Relaxed structures: Cd2SiGeO6

The Ge and Si atoms of Cd2SiGeO6 were arranged in different patterns on the sites that they share. All patterns used one cell of 20 atoms with 4 of these sites, and the atoms and the lattice relaxed.

Cd2SiGeO6 (R-3), R-3 order with 100% unlike pairs, relaxed in HSE06 (VASP):
{"group": "R-3", "cell": {"a": 5.001, "c": 30.129}, "sites": [["Cd", "6c", 0, 0, 0.183], ["Cd", "6c", 0, 0, 0.3159], ["Ge", "6c", 0, 0, 0.4194], ["O", "18f", 0.0053, 0.6094, 0.7157], ["O", "18f", 0.0215, 0.3999, 0.7838], ["Si", "6c", 0, 0, 0.0805]]}

Cd2SiGeO6 (R-3), R-3 order with 100% unlike pairs, relaxed in PBEsol (VASP):
{"group": "R-3", "cell": {"a": 5.018, "c": 30.024}, "sites": [["Cd", "6c", 0, 0, 0.1838], ["Cd", "6c", 0, 0, 0.317], ["Ge", "6c", 0, 0, 0.0806], ["O", "18f", 0.0054, 0.3958, 0.2151], ["O", "18f", 0.0225, 0.6224, 0.2841], ["Si", "6c", 0, 0, 0.4197]]}

Cd2SiGeO6 (R-3), R-3 order with 100% unlike pairs, relaxed in r2SCAN (VASP):
{"group": "R-3", "cell": {"a": 5.011, "c": 30.116}, "sites": [["Cd", "6c", 0, 0, 0.1835], ["Cd", "6c", 0, 0, 0.3173], ["Ge", "6c", 0, 0, 0.0806], ["O", "18f", 0.0057, 0.3963, 0.2154], ["O", "18f", 0.0219, 0.6218, 0.2839], ["Si", "6c", 0, 0, 0.4197]]}

Cd2SiGeO6 (R-3), R-3 order with 0% unlike pairs, relaxed in HSE06 (VASP):
{"group": "R-3", "cell": {"a": 4.992, "c": 30.229}, "sites": [["Cd", "6c", 0, 0, 0.0682], ["Cd", "6c", 0, 0, 0.4347], ["Ge", "6c", 0, 0, 0.3302], ["O", "18f", 0.0068, 0.6086, 0.5328], ["O", "18f", 0.0096, 0.617, 0.0355], ["Si", "6c", 0, 0, 0.1691]]}

Cd2SiGeO6 (R-3), R-3 order with 0% unlike pairs, relaxed in PBEsol (VASP):
{"group": "R-3", "cell": {"a": 5.009, "c": 30.141}, "sites": [["Cd", "6c", 0, 0, 0.0683], ["Cd", "6c", 0, 0, 0.4346], ["Ge", "6c", 0, 0, 0.3301], ["O", "18f", 0.0072, 0.6092, 0.5331], ["O", "18f", 0.0101, 0.6172, 0.0361], ["Si", "6c", 0, 0, 0.1692]]}

Cd2SiGeO6 (R-3), R-3 order with 0% unlike pairs, relaxed in r2SCAN (VASP):
{"group": "R-3", "cell": {"a": 5.001, "c": 30.23}, "sites": [["Cd", "6c", 0, 0, 0.0687], ["Cd", "6c", 0, 0, 0.4343], ["Ge", "6c", 0, 0, 0.3302], ["O", "18f", 0.0066, 0.3983, 0.5329], ["O", "18f", 0.0096, 0.3927, 0.0358], ["Si", "6c", 0, 0, 0.1693]]}
